Relaxed structures: NaScS2

Films of NaScS2 with (11-20) faces were cut to different thicknesses. Each has the bulk's composition, and bare surfaces. The in-plane lattice was held at the bulk's, and all atoms relaxed.

NaScS2 (R-3m), relaxed in HSE06:
{"group": "R-3m", "cell": {"a": 3.755, "c": 19.774}, "sites": [["Na", "3a", 0, 0, 0], ["S", "6c", 0, 0, 0.2386], ["Sc", "3b", 0, 0, 0.5]]}

NaScS2 (R-3m), relaxed in r2SCAN+rVV10:
{"group": "R-3m", "cell": {"a": 3.746, "c": 19.568}, "sites": [["Na", "3a", 0, 0, 0], ["S", "6c", 0, 0, 0.2396], ["Sc", "3b", 0, 0, 0.5]]}

The (11-20) surface of NaScS2 (R-3m), 3.7 Å film, relaxed in HSE06:
8
Lattice="6.9389 -0.0054 0 -2.0274 6.1801 0 0 0 14.8607" pbc="T T F"
S 1.534 1.275 6.356
S 3.378 4.899 6.356
Na -1.014 3.09 6.568
Sc 3.469 -0.003 7.197
Sc 2.456 3.087 7.664
Na 0 0 8.293
S 4.391 1.809 8.505
S 0.52 4.365 8.505

The (11-20) surface of NaScS2 (R-3m), 3.7 Å film, relaxed in PBEsol:
8
Lattice="6.8927 0 0 -2.0091 6.1244 0 0 0 14.8607" pbc="T T F"
S 1.513 1.277 6.36
S 3.371 4.847 6.36
Na -1.005 3.062 6.549
Sc 3.446 0 7.178
Sc 2.442 3.062 7.683
Na 0 0 8.312
S 4.375 1.785 8.501
S 0.508 4.339 8.501

The (11-20) surface of NaScS2 (R-3m), 3.7 Å film, relaxed in r2SCAN:
8
Lattice="6.9138 -0.0164 0 -2.0299 6.1877 0 0 0 14.8607" pbc="T T F"
S 1.514 1.283 6.356
S 3.37 4.889 6.356
Na -1.015 3.094 6.547
Sc 3.457 -0.008 7.184
Sc 2.442 3.086 7.677
Na 0 0 8.314
S 4.385 1.795 8.505
S 0.499 4.376 8.505

The (11-20) surface of NaScS2 (R-3m), 3.7 Å film, relaxed in r2SCAN+rVV10:
8
Lattice="6.8721 -0.0221 0 -2.0227 6.1659 0 0 0 14.8607" pbc="T T F"
S 1.494 1.28 6.354
S 3.355 4.864 6.354
Na -1.011 3.083 6.532
Sc 3.436 -0.011 7.176
Sc 2.425 3.072 7.685
Na 0 0 8.329
S 4.367 1.781 8.506
S 0.483 4.363 8.506

The (11-20) surface of NaScS2 (R-3m), 5.6 Å film, relaxed in HSE06:
12
Lattice="6.9389 -0.0054 0 -2.0274 6.1801 0 0 0 16.7214" pbc="T T F"
S 1.603 1.497 6.425
Na -1.014 3.09 6.382
S 3.308 4.678 6.425
Sc 3.469 -0.003 6.752
Na 0 0 8.361
S 4.571 1.574 8.361
Sc 2.456 3.087 8.361
S 0.341 4.601 8.361
Sc 3.469 -0.003 9.97
S 1.603 1.497 10.296
Na -1.014 3.09 10.34
S 3.308 4.678 10.296

The (11-20) surface of NaScS2 (R-3m), 5.6 Å film, relaxed in PBEsol:
12
Lattice="6.8927 0 0 -2.0091 6.1244 0 0 0 16.7214" pbc="T T F"
S 1.582 1.499 6.439
Na -1.005 3.062 6.386
S 3.301 4.626 6.439
Sc 3.446 0 6.756
Na 0 0 8.361
S 4.541 1.555 8.361
Sc 2.442 3.062 8.361
S 0.343 4.569 8.361
Sc 3.446 0 9.965
S 1.582 1.499 10.282
Na -1.005 3.062 10.335
S 3.301 4.626 10.282

The (11-20) surface of NaScS2 (R-3m), 5.6 Å film, relaxed in r2SCAN:
12
Lattice="6.9138 -0.0164 0 -2.0299 6.1877 0 0 0 16.7214" pbc="T T F"
S 1.581 1.496 6.424
Na -1.015 3.094 6.376
S 3.303 4.675 6.424
Sc 3.457 -0.008 6.747
Na 0 0 8.361
S 4.559 1.566 8.361
Sc 2.442 3.086 8.361
S 0.325 4.606 8.361
Sc 3.457 -0.008 9.975
S 1.581 1.496 10.297
Na -1.015 3.094 10.345
S 3.303 4.675 10.297

The (11-20) surface of NaScS2 (R-3m), 5.6 Å film, relaxed in r2SCAN+rVV10:
12
Lattice="6.8721 -0.0221 0 -2.0227 6.1659 0 0 0 16.7214" pbc="T T F"
S 1.56 1.49 6.426
Na -1.011 3.083 6.368
S 3.29 4.653 6.426
Sc 3.436 -0.011 6.747
Na 0 0 8.361
S 4.538 1.558 8.361
Sc 2.425 3.072 8.361
S 0.312 4.586 8.361
Sc 3.436 -0.011 9.975
S 1.56 1.49 10.296
S 3.29 4.653 10.296
Na -1.011 3.083 10.353

The (11-20) surface of NaScS2 (R-3m), 7.4 Å film, relaxed in HSE06:
16
Lattice="6.9389 -0.0054 0 -2.0274 6.1801 0 0 0 18.582" pbc="T T F"
S 1.598 1.476 6.359
S 3.313 4.699 6.359
Na -1.014 3.09 6.488
Sc 3.469 -0.003 6.905
Na 0 0 8.138
Sc 2.456 3.087 8.071
S 4.522 1.564 8.429
S 0.39 4.611 8.429
S 1.403 1.521 10.154
S 3.508 4.654 10.154
Na -1.014 3.09 10.444
Sc 3.469 -0.003 10.511
Sc 2.456 3.087 11.677
Na 0 0 12.094
S 4.327 1.609 12.223
S 0.585 4.566 12.223

The (11-20) surface of NaScS2 (R-3m), 7.4 Å film, relaxed in PBEsol:
16
Lattice="6.8927 0 0 -2.0091 6.1244 0 0 0 18.582" pbc="T T F"
S 1.582 1.473 6.382
S 3.302 4.652 6.382
Na -1.005 3.062 6.504
Sc 3.446 0 6.919
Sc 2.442 3.062 8.096
Na 0 0 8.154
S 4.497 1.544 8.448
S 0.387 4.58 8.448
S 1.391 1.518 10.134
S 3.492 4.607 10.134
Na -1.005 3.062 10.428
Sc 3.446 0 10.486
Sc 2.442 3.062 11.663
Na 0 0 12.078
S 4.306 1.589 12.2
S 0.577 4.535 12.2

The (11-20) surface of NaScS2 (R-3m), 7.4 Å film, relaxed in r2SCAN:
16
Lattice="6.9138 -0.0164 0 -2.0299 6.1877 0 0 0 18.582" pbc="T T F"
S 1.576 1.474 6.358
S 3.308 4.697 6.358
Na -1.015 3.094 6.473
Sc 3.457 -0.008 6.897
Sc 2.442 3.086 8.069
Na 0 0 8.158
S 4.513 1.557 8.423
S 0.371 4.614 8.423
S 1.386 1.52 10.159
S 3.498 4.651 10.159
Na -1.015 3.094 10.424
Sc 3.457 -0.008 10.513
Sc 2.442 3.086 11.686
Na 0 0 12.109
S 4.323 1.603 12.224
S 0.561 4.568 12.224

The (11-20) surface of NaScS2 (R-3m), 7.4 Å film, relaxed in r2SCAN+rVV10:
16
Lattice="6.8721 -0.0221 0 -2.0227 6.1659 0 0 0 18.582" pbc="T T F"
S 1.556 1.469 6.363
S 3.293 4.674 6.363
Na -1.011 3.083 6.468
Sc 3.436 -0.011 6.895
Sc 2.425 3.072 8.082
Na 0 0 8.164
S 4.492 1.546 8.429
S 0.357 4.598 8.429
S 1.369 1.515 10.153
S 3.481 4.629 10.153
Na -1.011 3.083 10.418
Sc 3.436 -0.011 10.5
Sc 2.425 3.072 11.687
Na 0 0 12.114
S 4.305 1.591 12.219
S 0.545 4.552 12.219
